Crystal record: ZnPbGeO4 (Pmc21)

This crystal was derived from CdSnGeO4 (Pmc21; itself made from Cd2SnO4 by substitution) by replacing Sn by Pb, then replacing Cd by Zn.

Structure relaxed by r2SCAN in our DFT code. Relaxed separately: PBEsol (our DFT code) and the hybrid HSE06 (our DFT code).

Computing times, on virtual CPUs of a shared AMD EPYC server
Method | k-points | One run
r2SCAN (our DFT code) | 9×3×5 | 98 s on 1 CPU
PBEsol (our DFT code) | 9×3×5 | 52 s on 1 CPU
r2SCAN+rVV10 (our DFT code) | 9×3×5 | 56 s on 1 CPU
HSE06 (our DFT code) | 9×3×5 | 1.9 min on 4 CPUs
One run is the wall time to compute the 14-atom cell from scratch, at fixed geometry with those k-points, plus any analysis of its bands, orbitals and charges, which differs between methods.

An atom moved by 1.1 Å as the cell relaxed, so its bonds may not be those that it was built with. A machine-learned potential finds that this structure, once disturbed, distorts and gains at least 198 meV per atom. The density of states is a broadened average over interpolated bands, and can be 20% or more from the value at the Fermi level itself.

data_ZnPbGeO4
_symmetry_space_group_name_H-M 'Pmc21'
_symmetry_Int_Tables_number 26
_cell_length_a 3.421
_cell_length_b 9.158
_cell_length_c 5.838
_cell_angle_alpha 90
_cell_angle_beta 90
_cell_angle_gamma 90
loop_
_atom_site_label
_atom_site_fract_x
_atom_site_fract_y
_atom_site_fract_z
O1 0 0.0334 0.6571
O2 0 0.3628 0.1814
O3 0.5 0.1369 0.3767
O4 0.5 0.6187 0.1836
Ge1 0.5 0.0576 0.0483
Zn1 0.5 0.3995 0.0363
Pb1 0 0.7397 0.0165

Property | r2SCAN | PBEsol | HSE06
Formation energy (eV/atom) | −1.072 | −1.023 | −0.909
Volume per atom (Å³) | 13.06 | 13.19 | 12.96
Bulk modulus (GPa) | n/a | 68 | n/a
Density of states within 0.4 eV of E_F (states/eV per atom) | 0.14 | 0.20 | n/a
Shear modulus (GPa) | n/a | 34 | n/a
Debye temperature from elasticity (K) | n/a | 302 | n/a

It has no band gap in r2SCAN. mBEEF in the program VASP has no result, as its relaxation didn't settle in 14 steps. The machine-learned potential MACE-MPA-0 has no result, as its cell changes shape by over a third as it relaxes.

At 0 K, r2SCAN finds no imaginary vibration at the zone centre.